Crystal record: NaCu3O2 (P2)

NaCu3O2 was modelled from InCu3O2 (P2; itself made from Cu2O by substitution) by replacing In by Tl, then replacing Tl by Na.

We optimised the atoms and lattice with plane-wave r2SCAN in our DFT code, keeping the symmetry. For comparison we relaxed it with the hybrid HSE06 (our DFT code) and PBEsol (our DFT code).

Computing times, on virtual CPUs of a shared AMD EPYC server
Method | k-points | One run
r2SCAN (our DFT code) | 6×6×3 | 95 s on 1 CPU
PBEsol (our DFT code) | 6×6×3 | 75 s on 1 CPU
HISS (our DFT code) | 4×4×2 | 66 s on 2 CPUs
HSE06 (our DFT code) | 4×4×2 | 64 s on 2 CPUs
HSE06 (VASP) | 3×3×1 | not given
One run is the wall time to compute the 12-atom cell from scratch, at fixed geometry with those k-points, plus any analysis of its bands, orbitals and charges, which differs between methods. Semilocal runs correct the energies, forces and stresses of HISS (our DFT code) and HSE06 (our DFT code) for a coarse k-mesh, and a single run's time leaves them out.

The cell's proportions changed by 23% as it relaxed. The HSE06 k-mesh is coarse, which can put its gap about 0.05 eV off.

Band gap (eV): r2SCAN gives 1.25, HSE06 gives 2.39, PBEsol gives 1.03
Formation energy (eV/atom): r2SCAN gives −0.726, HSE06 gives −0.711, PBEsol gives −0.618
Volume per atom (Å³): r2SCAN gives 14.26, HSE06 gives 14.63, PBEsol gives 14.14
Harmonic-mean electron mass (m_e): r2SCAN gives 1.466, HSE06 gives 1.115, PBEsol gives 1.709
Highest TO phonon at Γ (cm⁻¹): r2SCAN gives 673, PBEsol gives 676

In r2SCAN the gap is direct; the valence edge is mainly Cu d and O p. The hybrid HISS in our DFT code disagrees on the band gap, giving 3.09 eV. PBEsol in the program VASP has no result, as its relaxation didn't settle in 14 steps. r2SCAN+rVV10 in our DFT code has no result, as its relaxation didn't settle in 14 steps.

At 0 K, r2SCAN finds no imaginary vibration at the zone centre, though PBEsol finds almost no stiffness against one strain.

The crystal is monoclinic, P2 (No. 3), with a = 4.250 Å, b = 4.424 Å, c = 9.181 Å, β = 97.5°. Its sites are O 1c (1/2, 0.512, 0), 2e (0.060, 0.006, 0.224), 1d (1/2, 0.475, 1/2); Cu 2e (0.265, 0.771, 0.102), 2e (0.790, 0.253, 0.105), 2e (0.292, 0.242, 0.360); Na 2e (0.237, 0.734, 0.648).